Relaxed structures: NaLiNb2O6

In NaLiNb2O6, every Nb atom was replaced by Ta or Bi. Each began in the structure of NaLiNb2O6, and the atoms and the lattice relaxed within its symmetry.

NaLiBi2O6 (Cmmm), held on the lattice of NaLiNb2O6, relaxed in PBE (Quantum ESPRESSO):
{"group": "Cmmm", "cell": {"a": 7.717, "b": 7.761, "c": 3.967}, "sites": [["Bi", "4e", 0.25, 0.25, 0], ["Li", "2c", 0, 0.5, 0.5], ["Na", "2d", 0, 0, 0.5], ["O", "4f", 0.25, 0.25, 0.5], ["O", "4g", 0.1562, 0.5, 0], ["O", "4i", 0, 0.1597, 0]]}
